Hexagonal Ta7Co6B8 from first principles

The starting structure is that of Ta7Ru6B8 (P6/m), with Ru replaced by Co.

Method
VASP relaxed the atoms and the lattice in PBE, with PBE PAW potentials (B, Co, Ta_pv), a 520 eV cutoff, Gaussian smearing of 0.1 eV and 4×4×8 k-points along the computed cell's own vectors. The spins are collinear and spin–orbit coupling is left out, so no moment has an orbital part. An atom's moment is the part within a sphere round it, so the atoms' moments needn't add up to the cell's. In a test, a search of spin orders like the one below ended with antiparallel spins for three in four known antiferromagnets, and with parallel ones for seven in eight ferromagnets.

Computing times, on virtual CPUs of a shared Intel Xeon server
Method | k-points | Work | Runs | Total CPU time
PBE (VASP) | 4×4×8 | 1 cell of 21 atoms, relaxed | 4 | 2 h
A total includes any relaxation, mostly from another method's geometry, and further runs for band edges, spin states, other properties or references, whose cells and meshes can differ.

The PBE formation energy is against the pure elements, each relaxed by the same method, and has no fitted corrections. In a test on known compounds, such values lay typically 0.05 eV per atom from measured enthalpies, and over 0.18 in one case of ten. It doesn't show whether the crystal is stable against other compounds.

Results
Net spin moment of the 21-atom cell: PBE gives 1.66 μB
Formation energy: PBE gives −0.627 eV/atom
Volume: PBE gives 10.72 Å³ per atom

In PBE the state given has parallel spins, and no gap or one of under 0.1 eV. Its spins started with sizes of 2.5 μB on Co. The crystal was first relaxed from a start with parallel spins, and two other patterns of signs were then tried at that geometry. The first state is the one given. The nearest other had antiparallel spins that cancel, and lay within 1 meV per atom of Co of it, above or below. So small a difference leaves the true order open. The relaxation kept the symmetry of the atoms and their starting spins. Any distortions of under 0.02 Å were then averaged out.

Structure
The crystal is hexagonal, P6/m (No. 175), with a = 8.893 Å, c = 3.286 Å. These and the sites are of the conventional cell, and the computed one has 21 atoms.

Element | Site | Position | Spin moment in PBE (μB)
B | 2c | 1/3, 2/3, 0 | −0.01
B | 6k | 0.0746, 0.2340, 1/2 | 0.00
Co | 6k | 0.1618, 0.5184, 1/2 | 0.26
Ta | 1a | 0, 0, 0 | 0.02
Ta | 6j | 0.3759, 0.0800, 0 | 0.02